Computed properties of SrZn2PtGe (I4mm)

This crystal was built from SrMg2PtGe (I4mm) by replacing Mg by Zn.

Method
Structure relaxed by r2SCAN in our DFT code. Relaxed separately: PBEsol (our DFT code).

Computing times, on virtual CPUs of a shared AMD EPYC server
Method | k-points | One run
r2SCAN (our DFT code) | 9×9×9 | 83 s on 1 CPU
PBEsol (our DFT code) | 9×9×9 | 42 s on 1 CPU
r2SCAN+SOC (our DFT code) | 9×9×9 | 3.2 min on 1 CPU
HSE06 (our DFT code) | 7×7×7 | 84 s on 4 CPUs
One run is the wall time to compute the 5-atom cell from scratch, at fixed geometry with those k-points, plus any analysis of its bands, orbitals and charges, which differs between methods.

The plasma energy is the unscreened one, from the bands' slopes on the Fermi surface, which was sampled on a fine grid of its own, and not on the k-mesh. It is not the plasmon's energy, which is shifted by transitions between bands. Among metals that have been measured, Drude fits to optical data mostly come within 10% of such values for simple and noble metals. They are up to about 40% lower for transition metals and their compounds, and lower still for strongly correlated ones. The mean over directions is a root mean square. Spin-orbit coupling can matter with Pt: in tests on metals with 5d elements, it lowered the plasma energy by 5% typically and 17% at most. The resistivity is only the part that phonons cause in a perfect, ordered crystal, by the Boltzmann equation with harmonic phonons and no thermal expansion. In tests, half of 74 compounds measured 1.1 to 2 times r2SCAN's value, or 1.2 to 2.1 times PBEsol's, in part from their defects. A quarter measured more, carbides often several times as much, and a few about a third less than was computed. Spin-orbit coupling is left out, and can matter with Pt: in tests with Ta, W, Re, Ir and Pt, leaving it out put the resistivity 4 to 36% low. The mean over directions is the inverse of the mean conductivity, and is near a polycrystal's value.

Structure
The crystal is tetragonal, I4mm (No. 107), with a = 4.342 Å, c = 10.530 Å. Its sites are Zn 4b (0, 1/2, 0.2515); Ge 2a (0, 0, 0.3854); Sr 2a (0, 0, 0.0015); Pt 2a (0, 0, 0.6196).

Properties
Formation energy (eV/atom): r2SCAN gives −0.626, PBEsol gives −0.558
Volume per atom (Å³): r2SCAN gives 19.85, PBEsol gives 19.44
Resistivity from phonons at 300 K (mean over directions), in μΩ cm: r2SCAN gives 18.7, PBEsol gives 20.0
Drude plasma energy (mean over directions), in eV: r2SCAN gives 4.86, PBEsol gives 4.94

It has no band gap in r2SCAN. It has none in HSE06 either. Local-orbital PBEsol in the program CP2K has no result, as it failed a test of convergence.

Stability
At 0 K, r2SCAN finds no imaginary vibration in a supercell of 135 atoms.